GaSnIO6 (P312)

This crystal was derived from GaPbIO6 (P312) by replacing Pb by Sn.

Structure relaxed by r2SCAN in our DFT code. Also run on that structure: G0W0@r2SCAN (VASP). Relaxed separately: PBEsol (our DFT code) and the machine-learned potential SevenNet-l3i5.

Computing times, on virtual CPUs of a shared AMD EPYC server
Method | k-points | One run
r2SCAN (our DFT code) | 6×6×5 | 49 s on 1 CPU
PBEsol (our DFT code) | 6×6×5 | 18 s on 1 CPU
r2SCAN+rVV10 (our DFT code) | 6×6×5 | 23 s on 1 CPU
HLE17 (VASP) | 6×6×5 | not given
HSE06 (our DFT code) | 4×4×3 | 56 s on 1 CPU
sX-LDA (VASP) | 4×4×3 | not given
G0W0@r2SCAN (VASP) | 3×3×3 | not given
evGW0@r2SCAN (VASP) | 3×3×3 | not given
G0W0+BSE (VASP) | 7×7×6 | not given
SevenNet-l3i5 | n/a | under 1 s on 1 CPU
One run is the wall time to compute the 9-atom cell from scratch, at fixed geometry with those k-points, plus any analysis of its bands, orbitals and charges, which differs between methods. The time of a method with +BSE in its name includes its semilocal bands and screening, but not the run whose gap it borrows.

The G0W0@r2SCAN k-mesh misses a band edge, which was reached by a step of 0.73 eV along the r2SCAN bands. Spin-orbit coupling is left out of the properties listed below, though the crystal holds I. The formation energy's elemental references include the I2 molecule.

Property | r2SCAN | G0W0@r2SCAN | PBEsol | SevenNet-l3i5
Band gap (eV) | 1.24 | 2.56 | 0.59 | n/a
Formation energy (eV/atom) | −1.018 | n/a | −1.034 | −0.955
Volume per atom (Å³) | 13.48 | n/a | 13.40 | 13.71
Mean static permittivity | 48.4 | n/a | n/a | n/a
Bulk modulus (GPa) | n/a | n/a | 100 | 81
Harmonic-mean electron mass (m_e) | 0.413 | n/a | 0.357 | n/a

In r2SCAN the gap is indirect; the valence edge is mainly O p and Sn s; the conduction edge is mainly O p and I s. The self-consistent evGW0@r2SCAN in the program VASP gives a band gap of 2.79 eV. Excitons were added by the Bethe-Salpeter equation (G0W0+BSE, in VASP), on r2SCAN bands moved rigidly to the gap of G0W0@r2SCAN. The equation's k-mesh and limited bands can put its refractive index 5% off, or 10% near the absorption edge. Too narrow a borrowed gap puts the excitons too low by as much, and an index too high. In G0W0+BSE, the mean refractive index at 589 nm is 2.51.

At 0 K, r2SCAN finds no imaginary vibration at the zone centre.

{"space_group": "P312 (No. 149)", "abc_angstrom": [5.146, 5.146, 5.288], "angles": [90, 90, 120], "sites": [["O", "6l", 0.6313, 0.0134, 0.2972], ["Ga", "1d", 0.3333, 0.6667, 0.5], ["I", "1f", 0.6667, 0.3333, 0.5], ["Sn", "1a", 0, 0, 0]]}

Ga has 6 O at 1.99 Å; Sn has 6 O at 2.49 Å; I has 6 O at 1.90 Å.